Relaxed structures: WHfO4

In WHfO4, one Hf atom in 6 (site 2 of 2) was replaced by Nb or Er. All runs used one cell of 36 atoms, in which the atoms and the lattice relaxed.

WHfO4 (Pmmm), relaxed in PBE (CP2K):
{"group": "Pmmm", "cell": {"a": 3.06, "b": 6.848, "c": 6.864}, "sites": [["Hf", "1c", 0, 0, 0.5], ["Hf", "1h", 0.5, 0.5, 0.5], ["O", "2m", 0, 0.2095, 0], ["O", "2n", 0, 0.3025, 0.5], ["O", "2s", 0.5, 0, 0.2973], ["O", "2t", 0.5, 0.5, 0.1966], ["W", "1b", 0.5, 0, 0], ["W", "1e", 0, 0.5, 0]]}

Nb substituting for Hf (site 2 of 2) in WHfO4 (Pmmm), 1 in 6, relaxed in r2SCAN (VASP) (doubtful: the cells may differ in a second way, such as a distortion that only some of them made, so their differences needn't come from the stated change):
{"group": "Pmmm", "cell": {"a": 6.857, "b": 6.865, "c": 9.072}, "sites": [["Hf", "1g", 0, 0.5, 0.5], ["Hf", "2r", 0, 0.5, 0.1666], ["Hf", "2t", 0.5, 0.5, 0.3321], ["Nb", "1f", 0.5, 0.5, 0], ["O", "2j", 0.2097, 0, 0.5], ["O", "2l", 0.3022, 0.5, 0.5], ["O", "2m", 0, 0.2965, 0], ["O", "2o", 0.5, 0.2212, 0], ["O", "4u", 0, 0.297, 0.333], ["O", "4v", 0.5, 0.1895, 0.3305], ["O", "4w", 0.2069, 0, 0.1631], ["O", "4x", 0.302, 0.5, 0.1644], ["W", "1a", 0, 0, 0], ["W", "1d", 0.5, 0, 0.5], ["W", "2q", 0, 0, 0.3325], ["W", "2s", 0.5, 0, 0.1418]]}

Nb substituting for Hf (site 2 of 2) in WHfO4 (Pmmm), 1 in 6, relaxed in PBEsol (VASP) (doubtful: the cells may differ in a second way, such as a distortion that only some of them made, so their differences needn't come from the stated change):
{"group": "Pmmm", "cell": {"a": 6.854, "b": 6.858, "c": 9.009}, "sites": [["Hf", "1g", 0, 0.5, 0.5], ["Hf", "2r", 0, 0.5, 0.1665], ["Hf", "2t", 0.5, 0.5, 0.3316], ["Nb", "1f", 0.5, 0.5, 0], ["O", "2j", 0.2095, 0, 0.5], ["O", "2l", 0.3019, 0.5, 0.5], ["O", "2m", 0, 0.2945, 0], ["O", "2o", 0.5, 0.2201, 0], ["O", "4u", 0, 0.2948, 0.3332], ["O", "4v", 0.5, 0.1895, 0.33], ["O", "4w", 0.2075, 0, 0.1634], ["O", "4x", 0.3012, 0.5, 0.1636], ["W", "1a", 0, 0, 0], ["W", "1d", 0.5, 0, 0.5], ["W", "2q", 0, 0, 0.3326], ["W", "2s", 0.5, 0, 0.1438]]}

Nb substituting for Hf (site 2 of 2) in WHfO4 (Pmmm), 1 in 6, relaxed in PBE (CP2K) (doubtful: the cells may differ in a second way, such as a distortion that only some of them made, so their differences needn't come from the stated change):
{"group": "Pmmm", "cell": {"a": 6.877, "b": 6.885, "c": 9.101}, "sites": [["Hf", "1g", 0, 0.5, 0.5], ["Hf", "2r", 0, 0.5, 0.1665], ["Hf", "2t", 0.5, 0.5, 0.3316], ["Nb", "1f", 0.5, 0.5, 0], ["O", "2j", 0.2088, 0, 0.5], ["O", "2l", 0.3031, 0.5, 0.5], ["O", "2m", 0, 0.2964, 0], ["O", "2o", 0.5, 0.2183, 0], ["O", "4u", 0, 0.2964, 0.3334], ["O", "4v", 0.5, 0.1871, 0.3308], ["O", "4w", 0.2069, 0, 0.1629], ["O", "4x", 0.3009, 0.5, 0.1666], ["W", "1a", 0, 0, 0], ["W", "1d", 0.5, 0, 0.5], ["W", "2q", 0, 0, 0.3326], ["W", "2s", 0.5, 0, 0.1431]]}
